Relaxed structures: Sr2TiVO6

Shear strain was applied to Sr2TiVO6 between [100] and [001]. The strain is the decrease of the right angle between them, in hundredths of a radian. Only the atoms relaxed in the strained cells.

Sr2TiVO6 (P4/mmm), spin-polarized, unstable to distortion according to a learned potential, relaxed in r2SCAN (VASP):
{"group": "P4/mmm", "cell": {"a": 3.87, "c": 7.799}, "sites": [["O", "2e", 0, 0.5, 0.5], ["O", "2f", 0, 0.5, 0], ["O", "2h", 0.5, 0.5, 0.2477], ["Sr", "2g", 0, 0, 0.2488], ["Ti", "1d", 0.5, 0.5, 0.5], ["V", "1c", 0.5, 0.5, 0]]}

Sr2TiVO6 (P4/mmm), +0.75% shear strain between [100] and [001], spin-polarized, relaxed in r2SCAN (VASP):
{"group": "P2/m", "cell": {"a": 3.87, "b": 3.87, "c": 7.8, "beta": 90.43}, "sites": [["O", "1b", 0, 0.5, 0], ["O", "1d", 0.5, 0, 0], ["O", "1f", 0, 0.5, 0.5], ["O", "1g", 0.5, 0, 0.5], ["O", "2n", 0.4999, 0.5, 0.2477], ["Sr", "2m", 0.0002, 0, 0.7512], ["Ti", "1h", 0.5, 0.5, 0.5], ["V", "1e", 0.5, 0.5, 0]]}

Sr2TiVO6 (P4/mmm), +0.75% shear strain between [100] and [001], spin-polarized, relaxed in PBEsol (VASP):
{"group": "P2/m", "cell": {"a": 3.856, "b": 3.856, "c": 7.724, "beta": 90.43}, "sites": [["O", "1b", 0, 0.5, 0], ["O", "1d", 0.5, 0, 0], ["O", "1f", 0, 0.5, 0.5], ["O", "1g", 0.5, 0, 0.5], ["O", "2n", 0.4999, 0.5, 0.7541], ["Sr", "2m", 0.0002, 0, 0.7519], ["Ti", "1h", 0.5, 0.5, 0.5], ["V", "1e", 0.5, 0.5, 0]]}

Sr2TiVO6 (P4/mmm), +1.5% shear strain between [100] and [001], spin-polarized, relaxed in r2SCAN (VASP):
{"group": "P2/m", "cell": {"a": 3.87, "b": 3.87, "c": 7.8, "beta": 90.86}, "sites": [["O", "1b", 0, 0.5, 0], ["O", "1d", 0.5, 0, 0], ["O", "1f", 0, 0.5, 0.5], ["O", "1g", 0.5, 0, 0.5], ["O", "2n", 0.4998, 0.5, 0.2477], ["Sr", "2m", 0.0004, 0, 0.7512], ["Ti", "1h", 0.5, 0.5, 0.5], ["V", "1e", 0.5, 0.5, 0]]}

Sr2TiVO6 (P4/mmm), +1.5% shear strain between [100] and [001], spin-polarized, relaxed in PBEsol (VASP):
{"group": "P2/m", "cell": {"a": 3.856, "b": 3.856, "c": 7.724, "beta": 90.86}, "sites": [["O", "1b", 0, 0.5, 0], ["O", "1d", 0.5, 0, 0], ["O", "1f", 0, 0.5, 0.5], ["O", "1g", 0.5, 0, 0.5], ["O", "2n", 0.4998, 0.5, 0.7541], ["Sr", "2m", 0.0003, 0, 0.7519], ["Ti", "1h", 0.5, 0.5, 0.5], ["V", "1e", 0.5, 0.5, 0]]}

Sr2TiVO6 (P4/mmm), +2.25% shear strain between [100] and [001], spin-polarized, relaxed in r2SCAN (VASP):
{"group": "P2/m", "cell": {"a": 3.87, "b": 3.87, "c": 7.8, "beta": 91.29}, "sites": [["O", "1b", 0, 0.5, 0], ["O", "1d", 0.5, 0, 0], ["O", "1f", 0, 0.5, 0.5], ["O", "1g", 0.5, 0, 0.5], ["O", "2n", 0.4998, 0.5, 0.2476], ["Sr", "2m", 0.0006, 0, 0.7512], ["Ti", "1h", 0.5, 0.5, 0.5], ["V", "1e", 0.5, 0.5, 0]]}

Sr2TiVO6 (P4/mmm), +2.25% shear strain between [100] and [001], spin-polarized, relaxed in PBEsol (VASP):
{"group": "P2/m", "cell": {"a": 3.856, "b": 3.856, "c": 7.724, "beta": 91.29}, "sites": [["O", "1b", 0, 0.5, 0], ["O", "1d", 0.5, 0, 0], ["O", "1f", 0, 0.5, 0.5], ["O", "1g", 0.5, 0, 0.5], ["O", "2n", 0.4996, 0.5, 0.7541], ["Sr", "2m", 0.0005, 0, 0.7519], ["Ti", "1h", 0.5, 0.5, 0.5], ["V", "1e", 0.5, 0.5, 0]]}
